Ru5Rh3 (Amm2)

The starting structure is that of Ru (P6_3/mmc), with 3/8 of the Ru replaced by Rh in one ordered arrangement.

The geometry is from r2SCAN (500 eV cutoff) under symmetry constraints. Values from the hybrid HSE06, PBEsol and the machine-learned potential MACE-MPA-0 follow a separate relaxation.

Computing times, on virtual CPUs of a shared AMD EPYC server
Method | k-points | One run
r2SCAN | 10×9×9 | 2.5 min on 1 CPU
PBEsol | 10×9×9 | 97 s on 1 CPU
r2SCAN+SOC | 10×9×9 | 91 s on 4 CPUs
HSEsol | 8×7×7 | 53 s on 8 CPUs
HSE06 | 8×7×7 | 63 s on 8 CPUs
MACE-MPA-0 | n/a | under 1 s on 1 CPU
One run is the wall time to compute the 8-atom cell from scratch, at fixed geometry with those k-points, plus any analysis of its bands, orbitals and charges, which differs between methods.

The resistivity is only the part that phonons cause in a perfect, ordered crystal, by the Boltzmann equation with harmonic phonons and no thermal expansion. In tests, half of 74 compounds measured 1.1 to 2 times r2SCAN's value, or 1.2 to 2.1 times PBEsol's, in part from their defects. A quarter measured more, carbides often several times as much, and a few about a third less than was computed. The mean over directions is the inverse of the mean conductivity, and is near a polycrystal's value. HSE06 tends to make a metal's bands too wide and its moments too large, so a GGA is often nearer to measurement. The density of states is a broadened average over interpolated bands, and can be 20% or more from the value at the Fermi level itself.

Orthorhombic, Amm2 (No. 38), with a = 4.280 Å, b = 5.405 Å, c = 9.380 Å
Ru 4e (1/2, 0.250, 0.082), 4d (0, 0.250, 0.417), 2b (1/2, 0, 0.833)
Rh 2a (0, 0, 0.167), 2b (1/2, 0, 0.333), 2a (0, 0, 0.667)

Property | r2SCAN | HSE06 | PBEsol | MACE-MPA-0
Formation energy (eV/atom) | 0.016 | 0.026 | 0.010 | 0.017
Volume per atom (Å³) | 13.56 | 13.27 | 13.38 | 13.88
Resistivity from phonons at 300 K (mean over directions), in μΩ cm | 10.7 | n/a | 9.8 | n/a
Bulk modulus (GPa) | n/a | n/a | 330 | 340
Density of states at E_F (states/eV per atom) | 0.98 | 0.75 | 0.98 | n/a
Shear modulus (GPa) | n/a | n/a | 170 | 184

It has no band gap in r2SCAN, and the states at the Fermi level are mainly Ru d and Rh d. It has none in HSEsol or HSE06 either.

At 0 K, r2SCAN finds no imaginary vibration in a supercell of 96 atoms.